Relaxed structures: InGa6P7

Biaxial strain was applied to InGa6P7 in the (0001) plane. Positive strain is tensile. Indices refer to the conventional cell of the ordered crystal (R3m). On the cubic axes of the simpler crystal in which Ga and In aren't told apart, (0001) is of the type {111}. The atoms and the rest of the lattice relaxed, so that the only stress is the imposed one.

InGa6P7 (R3m), relaxed in HSE06:
{"group": "R3m", "cell": {"a": 3.906, "c": 67.168}, "sites": [["Ga", "3a", 0, 0, 0.1442], ["Ga", "3a", 0, 0, 0.2845], ["Ga", "3a", 0, 0, 0.4307], ["Ga", "3a", 0, 0, 0.571], ["Ga", "3a", 0, 0, 0.8576], ["Ga", "3a", 0, 0, 0.9978], ["In", "3a", 0, 0, 0.7146], ["P", "3a", 0, 0, 0.0329], ["P", "3a", 0, 0, 0.1794], ["P", "3a", 0, 0, 0.3197], ["P", "3a", 0, 0, 0.466], ["P", "3a", 0, 0, 0.6063], ["P", "3a", 0, 0, 0.7525], ["P", "3a", 0, 0, 0.8928]]}

InGa6P7 (R3m), -2% biaxial strain in the (0001) plane, relaxed in HSE06:
{"group": "R3m", "cell": {"a": 3.828, "c": 67.795}, "sites": [["Ga", "3a", 0, 0, 0.1444], ["Ga", "3a", 0, 0, 0.2846], ["Ga", "3a", 0, 0, 0.431], ["Ga", "3a", 0, 0, 0.5712], ["Ga", "3a", 0, 0, 0.8578], ["Ga", "3a", 0, 0, 0.998], ["In", "3a", 0, 0, 0.7149], ["P", "3a", 0, 0, 0.0326], ["P", "3a", 0, 0, 0.1792], ["P", "3a", 0, 0, 0.3195], ["P", "3a", 0, 0, 0.4658], ["P", "3a", 0, 0, 0.606], ["P", "3a", 0, 0, 0.7524], ["P", "3a", 0, 0, 0.8926]]}

InGa6P7 (R3m), -2% biaxial strain in the (0001) plane, relaxed in PBEsol:
{"group": "R3m", "cell": {"a": 3.81, "c": 67.502}, "sites": [["Ga", "3a", 0, 0, 0.0021], ["Ga", "3a", 0, 0, 0.1422], ["Ga", "3a", 0, 0, 0.4288], ["Ga", "3a", 0, 0, 0.569], ["Ga", "3a", 0, 0, 0.7155], ["Ga", "3a", 0, 0, 0.8556], ["In", "3a", 0, 0, 0.285], ["P", "3a", 0, 0, 0.1074], ["P", "3a", 0, 0, 0.2475], ["P", "3a", 0, 0, 0.394], ["P", "3a", 0, 0, 0.5341], ["P", "3a", 0, 0, 0.6806], ["P", "3a", 0, 0, 0.8207], ["P", "3a", 0, 0, 0.9675]]}

InGa6P7 (R3m), -2% biaxial strain in the (0001) plane, relaxed in r2SCAN:
{"group": "R3m", "cell": {"a": 3.82, "c": 67.652}, "sites": [["Ga", "3a", 0, 0, 0.1444], ["Ga", "3a", 0, 0, 0.2845], ["Ga", "3a", 0, 0, 0.4311], ["Ga", "3a", 0, 0, 0.5712], ["Ga", "3a", 0, 0, 0.8578], ["Ga", "3a", 0, 0, 0.9978], ["In", "3a", 0, 0, 0.715], ["P", "3a", 0, 0, 0.0324], ["P", "3a", 0, 0, 0.1793], ["P", "3a", 0, 0, 0.3194], ["P", "3a", 0, 0, 0.4659], ["P", "3a", 0, 0, 0.606], ["P", "3a", 0, 0, 0.7525], ["P", "3a", 0, 0, 0.8926]]}

InGa6P7 (R3m), -2% biaxial strain in the (0001) plane, relaxed in r2SCAN+rVV10:
{"group": "R3m", "cell": {"a": 3.809, "c": 67.485}, "sites": [["Ga", "3a", 0, 0, 0.0022], ["Ga", "3a", 0, 0, 0.1422], ["Ga", "3a", 0, 0, 0.4288], ["Ga", "3a", 0, 0, 0.5689], ["Ga", "3a", 0, 0, 0.7155], ["Ga", "3a", 0, 0, 0.8555], ["In", "3a", 0, 0, 0.285], ["P", "3a", 0, 0, 0.1074], ["P", "3a", 0, 0, 0.2475], ["P", "3a", 0, 0, 0.394], ["P", "3a", 0, 0, 0.5341], ["P", "3a", 0, 0, 0.6807], ["P", "3a", 0, 0, 0.8207], ["P", "3a", 0, 0, 0.9676]]}

InGa6P7 (R3m), -1% biaxial strain in the (0001) plane, relaxed in HSE06:
{"group": "R3m", "cell": {"a": 3.867, "c": 67.476}, "sites": [["Ga", "3a", 0, 0, 0.1443], ["Ga", "3a", 0, 0, 0.2845], ["Ga", "3a", 0, 0, 0.4308], ["Ga", "3a", 0, 0, 0.5711], ["Ga", "3a", 0, 0, 0.8577], ["Ga", "3a", 0, 0, 0.9979], ["In", "3a", 0, 0, 0.7148], ["P", "3a", 0, 0, 0.0328], ["P", "3a", 0, 0, 0.1793], ["P", "3a", 0, 0, 0.3196], ["P", "3a", 0, 0, 0.4659], ["P", "3a", 0, 0, 0.6062], ["P", "3a", 0, 0, 0.7524], ["P", "3a", 0, 0, 0.8927]]}

InGa6P7 (R3m), -1% biaxial strain in the (0001) plane, relaxed in PBEsol:
{"group": "R3m", "cell": {"a": 3.849, "c": 67.164}, "sites": [["Ga", "3a", 0, 0, 0.0022], ["Ga", "3a", 0, 0, 0.1423], ["Ga", "3a", 0, 0, 0.4289], ["Ga", "3a", 0, 0, 0.5691], ["Ga", "3a", 0, 0, 0.7155], ["Ga", "3a", 0, 0, 0.8557], ["In", "3a", 0, 0, 0.2851], ["P", "3a", 0, 0, 0.1073], ["P", "3a", 0, 0, 0.2475], ["P", "3a", 0, 0, 0.3939], ["P", "3a", 0, 0, 0.534], ["P", "3a", 0, 0, 0.6805], ["P", "3a", 0, 0, 0.8206], ["P", "3a", 0, 0, 0.9674]]}

InGa6P7 (R3m), -1% biaxial strain in the (0001) plane, relaxed in r2SCAN:
{"group": "R3m", "cell": {"a": 3.859, "c": 67.342}, "sites": [["Ga", "3a", 0, 0, 0.0022], ["Ga", "3a", 0, 0, 0.1423], ["Ga", "3a", 0, 0, 0.4289], ["Ga", "3a", 0, 0, 0.569], ["Ga", "3a", 0, 0, 0.7155], ["Ga", "3a", 0, 0, 0.8557], ["In", "3a", 0, 0, 0.2852], ["P", "3a", 0, 0, 0.1073], ["P", "3a", 0, 0, 0.2474], ["P", "3a", 0, 0, 0.3939], ["P", "3a", 0, 0, 0.534], ["P", "3a", 0, 0, 0.6805], ["P", "3a", 0, 0, 0.8206], ["P", "3a", 0, 0, 0.9674]]}

InGa6P7 (R3m), -1% biaxial strain in the (0001) plane, relaxed in r2SCAN+rVV10:
{"group": "R3m", "cell": {"a": 3.848, "c": 67.163}, "sites": [["Ga", "3a", 0, 0, 0.0022], ["Ga", "3a", 0, 0, 0.1423], ["Ga", "3a", 0, 0, 0.4289], ["Ga", "3a", 0, 0, 0.569], ["Ga", "3a", 0, 0, 0.7156], ["Ga", "3a", 0, 0, 0.8557], ["In", "3a", 0, 0, 0.2852], ["P", "3a", 0, 0, 0.1073], ["P", "3a", 0, 0, 0.2474], ["P", "3a", 0, 0, 0.3939], ["P", "3a", 0, 0, 0.534], ["P", "3a", 0, 0, 0.6805], ["P", "3a", 0, 0, 0.8206], ["P", "3a", 0, 0, 0.9674]]}

InGa6P7 (R3m), +1% biaxial strain in the (0001) plane, relaxed in HSE06:
{"group": "R3m", "cell": {"a": 3.945, "c": 66.871}, "sites": [["Ga", "3a", 0, 0, 0.1441], ["Ga", "3a", 0, 0, 0.2844], ["Ga", "3a", 0, 0, 0.4306], ["Ga", "3a", 0, 0, 0.5709], ["Ga", "3a", 0, 0, 0.8575], ["Ga", "3a", 0, 0, 0.9978], ["In", "3a", 0, 0, 0.7144], ["P", "3a", 0, 0, 0.0331], ["P", "3a", 0, 0, 0.1795], ["P", "3a", 0, 0, 0.3198], ["P", "3a", 0, 0, 0.466], ["P", "3a", 0, 0, 0.6064], ["P", "3a", 0, 0, 0.7526], ["P", "3a", 0, 0, 0.8929]]}

InGa6P7 (R3m), +1% biaxial strain in the (0001) plane, relaxed in PBEsol:
{"group": "R3m", "cell": {"a": 3.927, "c": 66.528}, "sites": [["Ga", "3a", 0, 0, 0.1441], ["Ga", "3a", 0, 0, 0.2843], ["Ga", "3a", 0, 0, 0.4307], ["Ga", "3a", 0, 0, 0.5709], ["Ga", "3a", 0, 0, 0.8575], ["Ga", "3a", 0, 0, 0.9977], ["In", "3a", 0, 0, 0.7145], ["P", "3a", 0, 0, 0.033], ["P", "3a", 0, 0, 0.1795], ["P", "3a", 0, 0, 0.3198], ["P", "3a", 0, 0, 0.4661], ["P", "3a", 0, 0, 0.6063], ["P", "3a", 0, 0, 0.7527], ["P", "3a", 0, 0, 0.8929]]}

InGa6P7 (R3m), +1% biaxial strain in the (0001) plane, relaxed in r2SCAN:
{"group": "R3m", "cell": {"a": 3.937, "c": 66.751}, "sites": [["Ga", "3a", 0, 0, 0.1441], ["Ga", "3a", 0, 0, 0.2843], ["Ga", "3a", 0, 0, 0.4307], ["Ga", "3a", 0, 0, 0.5709], ["Ga", "3a", 0, 0, 0.8575], ["Ga", "3a", 0, 0, 0.9977], ["In", "3a", 0, 0, 0.7145], ["P", "3a", 0, 0, 0.0329], ["P", "3a", 0, 0, 0.1795], ["P", "3a", 0, 0, 0.3197], ["P", "3a", 0, 0, 0.4661], ["P", "3a", 0, 0, 0.6063], ["P", "3a", 0, 0, 0.7527], ["P", "3a", 0, 0, 0.8929]]}

InGa6P7 (R3m), +1% biaxial strain in the (0001) plane, relaxed in r2SCAN+rVV10:
{"group": "R3m", "cell": {"a": 3.925, "c": 66.551}, "sites": [["Ga", "3a", 0, 0, 0.1441], ["Ga", "3a", 0, 0, 0.2843], ["Ga", "3a", 0, 0, 0.4307], ["Ga", "3a", 0, 0, 0.5709], ["Ga", "3a", 0, 0, 0.8575], ["Ga", "3a", 0, 0, 0.9977], ["In", "3a", 0, 0, 0.7145], ["P", "3a", 0, 0, 0.0329], ["P", "3a", 0, 0, 0.1795], ["P", "3a", 0, 0, 0.3197], ["P", "3a", 0, 0, 0.4661], ["P", "3a", 0, 0, 0.6063], ["P", "3a", 0, 0, 0.7527], ["P", "3a", 0, 0, 0.8929]]}

InGa6P7 (R3m), +2% biaxial strain in the (0001) plane, relaxed in HSE06:
{"group": "R3m", "cell": {"a": 3.984, "c": 66.586}, "sites": [["Ga", "3a", 0, 0, 0.144], ["Ga", "3a", 0, 0, 0.2843], ["Ga", "3a", 0, 0, 0.4305], ["Ga", "3a", 0, 0, 0.5709], ["Ga", "3a", 0, 0, 0.8574], ["Ga", "3a", 0, 0, 0.9978], ["In", "3a", 0, 0, 0.7143], ["P", "3a", 0, 0, 0.0332], ["P", "3a", 0, 0, 0.1796], ["P", "3a", 0, 0, 0.3199], ["P", "3a", 0, 0, 0.4661], ["P", "3a", 0, 0, 0.6065], ["P", "3a", 0, 0, 0.7526], ["P", "3a", 0, 0, 0.893]]}

InGa6P7 (R3m), +2% biaxial strain in the (0001) plane, relaxed in PBEsol:
{"group": "R3m", "cell": {"a": 3.966, "c": 66.227}, "sites": [["Ga", "3a", 0, 0, 0.144], ["Ga", "3a", 0, 0, 0.2843], ["Ga", "3a", 0, 0, 0.4305], ["Ga", "3a", 0, 0, 0.5708], ["Ga", "3a", 0, 0, 0.8574], ["Ga", "3a", 0, 0, 0.9977], ["In", "3a", 0, 0, 0.7144], ["P", "3a", 0, 0, 0.0331], ["P", "3a", 0, 0, 0.1796], ["P", "3a", 0, 0, 0.3199], ["P", "3a", 0, 0, 0.4662], ["P", "3a", 0, 0, 0.6065], ["P", "3a", 0, 0, 0.7527], ["P", "3a", 0, 0, 0.893]]}

InGa6P7 (R3m), +2% biaxial strain in the (0001) plane, relaxed in r2SCAN:
{"group": "R3m", "cell": {"a": 3.976, "c": 66.471}, "sites": [["Ga", "3a", 0, 0, 0.0023], ["Ga", "3a", 0, 0, 0.1426], ["Ga", "3a", 0, 0, 0.4291], ["Ga", "3a", 0, 0, 0.5694], ["Ga", "3a", 0, 0, 0.7157], ["Ga", "3a", 0, 0, 0.856], ["In", "3a", 0, 0, 0.2857], ["P", "3a", 0, 0, 0.107], ["P", "3a", 0, 0, 0.2473], ["P", "3a", 0, 0, 0.3936], ["P", "3a", 0, 0, 0.5338], ["P", "3a", 0, 0, 0.6801], ["P", "3a", 0, 0, 0.8204], ["P", "3a", 0, 0, 0.9669]]}

InGa6P7 (R3m), +2% biaxial strain in the (0001) plane, relaxed in r2SCAN+rVV10:
{"group": "R3m", "cell": {"a": 3.964, "c": 66.261}, "sites": [["Ga", "3a", 0, 0, 0.0023], ["Ga", "3a", 0, 0, 0.1426], ["Ga", "3a", 0, 0, 0.4292], ["Ga", "3a", 0, 0, 0.5694], ["Ga", "3a", 0, 0, 0.7157], ["Ga", "3a", 0, 0, 0.856], ["In", "3a", 0, 0, 0.2856], ["P", "3a", 0, 0, 0.107], ["P", "3a", 0, 0, 0.2473], ["P", "3a", 0, 0, 0.3936], ["P", "3a", 0, 0, 0.5338], ["P", "3a", 0, 0, 0.6801], ["P", "3a", 0, 0, 0.8204], ["P", "3a", 0, 0, 0.967]]}

InGa6P7 (R3m), +2% biaxial strain in the (0001) plane, other dimensions held, relaxed in HSE06 (doubtful: two programs disagree under PBEsol):
{"group": "R3m", "cell": {"a": 3.984, "c": 67.168}, "sites": [["Ga", "3a", 0, 0, 0.144], ["Ga", "3a", 0, 0, 0.2844], ["Ga", "3a", 0, 0, 0.4306], ["Ga", "3a", 0, 0, 0.5709], ["Ga", "3a", 0, 0, 0.8575], ["Ga", "3a", 0, 0, 0.9978], ["In", "3a", 0, 0, 0.7143], ["P", "3a", 0, 0, 0.0331], ["P", "3a", 0, 0, 0.1795], ["P", "3a", 0, 0, 0.3199], ["P", "3a", 0, 0, 0.466], ["P", "3a", 0, 0, 0.6064], ["P", "3a", 0, 0, 0.7525], ["P", "3a", 0, 0, 0.893]]}

InGa6P7 (R3m), +2% biaxial strain in the (0001) plane, other dimensions held, relaxed in PBEsol (doubtful: two programs disagree under PBEsol):
{"group": "R3m", "cell": {"a": 3.966, "c": 66.841}, "sites": [["Ga", "3a", 0, 0, 0.144], ["Ga", "3a", 0, 0, 0.2843], ["Ga", "3a", 0, 0, 0.4306], ["Ga", "3a", 0, 0, 0.5709], ["Ga", "3a", 0, 0, 0.8575], ["Ga", "3a", 0, 0, 0.9978], ["In", "3a", 0, 0, 0.7144], ["P", "3a", 0, 0, 0.0331], ["P", "3a", 0, 0, 0.1795], ["P", "3a", 0, 0, 0.3198], ["P", "3a", 0, 0, 0.4661], ["P", "3a", 0, 0, 0.6064], ["P", "3a", 0, 0, 0.7526], ["P", "3a", 0, 0, 0.893]]}

InGa6P7 (R3m), +2% biaxial strain in the (0001) plane, other dimensions held, relaxed in r2SCAN (doubtful: two programs disagree under PBEsol):
{"group": "R3m", "cell": {"a": 3.976, "c": 67.041}, "sites": [["Ga", "3a", 0, 0, 0.0023], ["Ga", "3a", 0, 0, 0.1425], ["Ga", "3a", 0, 0, 0.4291], ["Ga", "3a", 0, 0, 0.5693], ["Ga", "3a", 0, 0, 0.7157], ["Ga", "3a", 0, 0, 0.8559], ["In", "3a", 0, 0, 0.2856], ["P", "3a", 0, 0, 0.1071], ["P", "3a", 0, 0, 0.2474], ["P", "3a", 0, 0, 0.3936], ["P", "3a", 0, 0, 0.5339], ["P", "3a", 0, 0, 0.6802], ["P", "3a", 0, 0, 0.8205], ["P", "3a", 0, 0, 0.967]]}

InGa6P7 (R3m), +2% biaxial strain in the (0001) plane, other dimensions held, relaxed in r2SCAN+rVV10:
{"group": "R3m", "cell": {"a": 3.964, "c": 66.852}, "sites": [["Ga", "3a", 0, 0, 0.0023], ["Ga", "3a", 0, 0, 0.1425], ["Ga", "3a", 0, 0, 0.4291], ["Ga", "3a", 0, 0, 0.5693], ["Ga", "3a", 0, 0, 0.7157], ["Ga", "3a", 0, 0, 0.8559], ["In", "3a", 0, 0, 0.2856], ["P", "3a", 0, 0, 0.1071], ["P", "3a", 0, 0, 0.2473], ["P", "3a", 0, 0, 0.3936], ["P", "3a", 0, 0, 0.5339], ["P", "3a", 0, 0, 0.6802], ["P", "3a", 0, 0, 0.8205], ["P", "3a", 0, 0, 0.967]]}
